Tetragonal Co4Ni3Ag from first principles

The starting structure is that of Ni (Fm-3m), with 1/2 of the Ni replaced by Co and 1/8 of the Ni replaced by Ag in one ordered arrangement.

We optimised the atoms and lattice with plane-wave r2SCAN in VASP, keeping the symmetry. For comparison we relaxed it with PBEsol (VASP) and the machine-learned potential MACE-MPA-0.

Computing times, on virtual CPUs of a shared Intel Xeon server
Method | k-points | One run
r2SCAN (VASP) | 10×10×5 | not given
r2SCAN (GPAW) | 10×10×5 | 12 min on 8 CPUs
PBEsol (VASP) | 10×10×5 | not given
r2SCAN-L (VASP) | 10×10×5 | not given
MACE-MPA-0 | n/a | under 1 s on 1 CPU
One run is the wall time to compute the 8-atom cell from scratch, at fixed geometry with those k-points, plus any analysis of its bands, orbitals and charges, which differs between methods.

r2SCAN tends to overstate a metal's moments. The density of states is a broadened average over interpolated bands, and can be 20% or more from the value at the Fermi level itself. Bulk Co4Ni3Ag was computed with parallel spins. At its relaxed geometry under PBEsol, the lower of two antiparallel starts ends about 20 meV per magnetic atom higher, and no other order was tried.

The crystal is tetragonal (P-4m2). Its primitive cell in POSCAR format:
Co4Ni3Ag
1.0
3.6203 0 0
0 3.6203 0
0 0 7.0099
Co Ni Ag
4 3 1
Direct
0.5 0.5 0.5
0 0 0.5
0 0.5 0.7258
0.5 0 0.2742
0 0.5 0.2632
0.5 0 0.7368
0.5 0.5 0
0 0 0

Property | Method and value
Formation energy (eV/atom) | r2SCAN gives 0.139, PBEsol gives 0.130, MACE-MPA-0 gives 0.137
Spin moment per atom (μB) | r2SCAN gives 1.16, PBEsol gives 1.03
Volume per atom (Å³) | r2SCAN gives 11.48, PBEsol gives 11.14, MACE-MPA-0 gives 11.85
Bulk modulus (GPa) | MACE-MPA-0 gives 178
Density of states at E_F (states/eV per atom) | r2SCAN gives 0.94, PBEsol gives 1.05

It has no band gap in r2SCAN, and the states at the Fermi level are mainly Co d and Ni d.

At 0 K, MACE-MPA-0 finds no imaginary vibration in a supercell of 32 atoms. In r2SCAN it is unstable against its elements.